Relaxed structures: In7GaSe5S3

The amount of Al in In7GaSe5S3 was varied, by putting it in place of one In atom (site 1 of 7) in cells of 48 and 16 atoms. In each cell the atoms and the lattice relaxed.

Al substituting for In (site 1 of 7) in In7GaSe5S3 (P3m1), 4.76% Al, relaxed in r2SCAN+D3(BJ) (our DFT code):
{"group": "P31m", "cell": {"a": 6.777, "c": 33.248}, "sites": [["Al", "1a", 0, 0, 0.4184], ["Ga", "3c", 0, 0.6664, 0.1691], ["In", "1a", 0, 0, 0.3372], ["In", "1a", 0, 0, 0.8388], ["In", "1a", 0, 0, 0.9224], ["In", "2b", "1/3", "2/3", 0.3279], ["In", "2b", "1/3", "2/3", 0.4116], ["In", "2b", "1/3", "2/3", 0.8388], ["In", "2b", "1/3", "2/3", 0.9224], ["In", "3c", 0, 0.6654, 0.5794], ["In", "3c", 0, 0.6657, 0.663], ["In", "3c", 0, 0.6663, 0.0902], ["S", "1a", 0, 0, 0.0561], ["S", "1a", 0, 0, 0.1964], ["S", "2b", "1/3", "2/3", 0.0559], ["S", "2b", "1/3", "2/3", 0.1967], ["S", "3c", 0, 0.6855, 0.445], ["Se", "1a", 0, 0, 0.5401], ["Se", "1a", 0, 0, 0.7025], ["Se", "2b", "1/3", "2/3", 0.5393], ["Se", "2b", "1/3", "2/3", 0.7029], ["Se", "3c", 0, 0.6667, 0.9621], ["Se", "3c", 0, 0.6667, 0.7989], ["Se", "3c", 0, 0.6786, 0.2914]]}

Al substituting for In (site 1 of 7) in In7GaSe5S3 (P3m1), 4.76% Al, relaxed in rVV10 (our DFT code):
{"group": "P31m", "cell": {"a": 6.925, "c": 33.118}, "sites": [["Al", "1a", 0, 0, 0.5799], ["Ga", "3c", 0, 0.3336, 0.8302], ["In", "1a", 0, 0, 0.0766], ["In", "1a", 0, 0, 0.162], ["In", "1a", 0, 0, 0.6625], ["In", "2b", "1/3", "2/3", 0.0766], ["In", "2b", "1/3", "2/3", 0.162], ["In", "2b", "1/3", "2/3", 0.5879], ["In", "2b", "1/3", "2/3", 0.6735], ["In", "3c", 0, 0.3336, 0.9109], ["In", "3c", 0, 0.3344, 0.336], ["In", "3c", 0, 0.335, 0.4215], ["S", "1a", 0, 0, 0.8024], ["S", "1a", 0, 0, 0.9455], ["S", "2b", "1/3", "2/3", 0.802], ["S", "2b", "1/3", "2/3", 0.9457], ["S", "3c", 0, 0.3124, 0.5538], ["Se", "1a", 0, 0, 0.2956], ["Se", "1a", 0, 0, 0.4613], ["Se", "2b", "1/3", "2/3", 0.2951], ["Se", "2b", "1/3", "2/3", 0.4624], ["Se", "3c", 0, 0.3197, 0.7102], ["Se", "3c", 0, 0.3333, 0.2027], ["Se", "3c", 0, 0.3333, 0.036]]}

Al substituting for In (site 1 of 7) in In7GaSe5S3 (P3m1), 4.76% Al, relaxed in HSE06+D3 (VASP):
{"group": "P31m", "cell": {"a": 6.787, "c": 33.96}, "sites": [["Al", "1a", 0, 0, 0.5829], ["Ga", "3c", 0, 0.3334, 0.8319], ["In", "1a", 0, 0, 0.0789], ["In", "1a", 0, 0, 0.1608], ["In", "1a", 0, 0, 0.6624], ["In", "2b", "1/3", "2/3", 0.0789], ["In", "2b", "1/3", "2/3", 0.1608], ["In", "2b", "1/3", "2/3", 0.5888], ["In", "2b", "1/3", "2/3", 0.6708], ["In", "3c", 0, 0.3335, 0.9095], ["In", "3c", 0, 0.3339, 0.3375], ["In", "3c", 0, 0.3339, 0.4195], ["S", "1a", 0, 0, 0.8051], ["S", "1a", 0, 0, 0.9424], ["S", "2b", "1/3", "2/3", 0.8049], ["S", "2b", "1/3", "2/3", 0.9425], ["S", "3c", 0, 0.3141, 0.5566], ["Se", "1a", 0, 0, 0.299], ["Se", "1a", 0, 0, 0.4578], ["Se", "2b", "1/3", "2/3", 0.2988], ["Se", "2b", "1/3", "2/3", 0.4582], ["Se", "3c", 0, 0.3222, 0.7065], ["Se", "3c", 0, 0.3333, 0.1995], ["Se", "3c", 0, 0.3333, 0.0403]]}

Al substituting for In (site 1 of 7) in In7GaSe5S3 (P3m1), 14.3% Al, relaxed in r2SCAN+D3(BJ) (our DFT code):
16
Lattice="1.9412 3.3623 0 -3.8824 0 0 0 0 33.1709" pbc="T T T"
S -1.941 1.121 1.885
In 0 2.242 3.045
Ga 0 2.242 5.668
S -1.941 1.121 6.594
Se 0 2.242 9.748
In -1.941 1.121 11.093
Al -1.941 1.121 13.753
S 0 2.242 14.625
Se -1.941 1.121 17.807
In 0 2.242 19.151
In 0 2.242 21.929
Se -1.941 1.121 23.266
Se 0 2.242 26.468
In -1.941 1.121 27.814
In -1.941 1.121 30.593
Se 0 2.242 31.928

Al substituting for In (site 1 of 7) in In7GaSe5S3 (P3m1), 14.3% Al, relaxed in rVV10 (our DFT code):
16
Lattice="1.9822 3.4333 0 -3.9644 0 0 0 0 33.0605" pbc="T T T"
S -1.982 1.144 1.832
In 0 2.289 3.007
Ga 0 2.289 5.679
S -1.982 1.144 6.623
Se 0 2.289 9.671
In -1.982 1.144 11.039
Al -1.982 1.144 13.734
S 0 2.289 14.599
Se -1.982 1.144 17.689
In 0 2.289 19.056
In 0 2.289 21.883
Se -1.982 1.144 23.247
Se 0 2.289 26.324
In -1.982 1.144 27.696
In -1.982 1.144 30.523
Se 0 2.289 31.883

Al substituting for In (site 1 of 7) in In7GaSe5S3 (P3m1), 14.3% Al, relaxed in HSE06+D3 (VASP):
16
Lattice="1.9417 3.3632 0 -3.8835 0 0 0 0 33.7748" pbc="T T T"
S -1.942 1.121 1.957
In 0 2.242 3.104
Ga 0 2.242 5.737
S -1.942 1.121 6.664
Se 0 2.242 9.991
In -1.942 1.121 11.323
Al -1.942 1.121 13.989
S 0 2.242 14.864
Se -1.942 1.121 18.205
In 0 2.242 19.538
In 0 2.242 22.318
Se -1.942 1.121 23.645
Se 0 2.242 26.994
In -1.942 1.121 28.328
In -1.942 1.121 31.109
Se 0 2.242 32.434
